Crystal record: La4Ge3 (I-43d)

This crystal was derived from Ce4Ge3 (I-43d) by replacing Ce by La.

How was it computed?
PBEsol: plane-wave DFT (VASP), gave the structure
MACE-MPA-0: machine-learned potential, relaxed for itself

Computing times, on virtual CPUs of a shared Intel Xeon server
Method | k-points | One run
PBEsol (VASP) | 5×5×5 | 3.3 min on 8 CPUs
HSE06 (VASP) | 3×3×3 | 8.2 min on 16 CPUs
MACE-MPA-0 | n/a | under 1 s on 1 CPU
One run is the wall time to compute the 14-atom cell from scratch, at fixed geometry with those k-points, plus any analysis of its bands, orbitals and charges, which differs between methods.

The density of states is a broadened average over interpolated bands, and can be 20% or more from the value at the Fermi level itself.

What does the calculation predict?
Method | Formation energy (eV/atom) | Volume per atom (Å³) | Bulk modulus (GPa) | Density of states within 0.4 eV of E_F (states/eV per atom)
PBEsol | −0.831 | 28.02 | n/a | 0.60
MACE-MPA-0 | −0.837 | 28.90 | 43 | n/a

It has no band gap in PBEsol, and the states at the Fermi level are mainly La d and Ge p. PBEsol in the program GPAW has no result, as it didn't converge within the allowed steps.

What has been measured?
The measured lattice constant a is 9.354 Å (De Negri et al., 2014), while PBEsol gives 9.223 Å. The measured volume per atom is 29.23 Å³ (De Negri et al., 2014), while PBEsol gives 28.02 Å³.

What is known of its stability?
At 0 K, MACE-MPA-0 finds no imaginary vibration at the zone centre.

Where are the atoms?
data_La4Ge3
_symmetry_space_group_name_H-M 'I-43d'
_symmetry_Int_Tables_number 220
_cell_length_a 9.223
_cell_length_b 9.223
_cell_length_c 9.223
_cell_angle_alpha 90
_cell_angle_beta 90
_cell_angle_gamma 90
loop_
_atom_site_label
_atom_site_fract_x
_atom_site_fract_y
_atom_site_fract_z
Ge1 0 0.25 0.875
La1 0.1812 0.1812 0.1812